Cubic PtHgPb from first principles

The starting structure is that of PtIn2 (Fm-3m), with In replaced by equal parts of Hg and Pb in one ordered arrangement.

How was it computed?
Structure relaxed by PBEsol in the program VASP. Relaxed separately: the machine-learned potential PET-OMat-S and PW91 (GPAW).

Computing times, on virtual CPUs of a shared server
Method | k-points | One run
PBEsol (VASP) | 11×11×11 | not given
PW91 (GPAW) | 11×11×11 | 85 s on 2 CPUs
r2SCAN (GPAW) | 11×11×11 | 3.4 min on 2 CPUs
PET-OMat-S | n/a | under 1 s on 1 CPU
One run is the wall time to compute the 3-atom cell from scratch, at fixed geometry with those k-points, plus any analysis of its bands, orbitals and charges, which differs between methods.

The density of states is a broadened average over interpolated bands, and can be 20% or more from the value at the Fermi level itself. The Fermi velocity is from interpolated bands, which at times puts it 10 to 20% too low.

Where are the atoms?
The crystal is cubic (F-43m). Its primitive cell in POSCAR format:
PtHgPb
1.0
0 3.2726 3.2726
3.2726 0 3.2726
3.2726 3.2726 0
Pt Hg Pb
1 1 1
Direct
0 0 0
0.25 0.25 0.25
0.75 0.75 0.75

What does the calculation predict?
Property | PBEsol | PET-OMat-S | PW91
Formation energy (eV/atom) | −0.114 | −0.096 | −0.146
Volume per atom (Å³) | 23.37 | 24.60 | 24.71
Bulk modulus (GPa) | 90 | 70 | n/a
Density of states at E_F (states/eV per atom) | 0.36 | n/a | 0.38
Shear modulus (GPa) | 19 | 6 | n/a
Debye temperature from elasticity (K) | 137 | 78 | n/a
Highest phonon at Γ (cm⁻¹) | 115 | 101 | n/a
Mean Fermi velocity (10⁵ m/s) | 9.9 | n/a | 9.5

It has no band gap in PBEsol.

What is known of its stability?
At 0 K, PBEsol finds no imaginary vibration at the zone centre.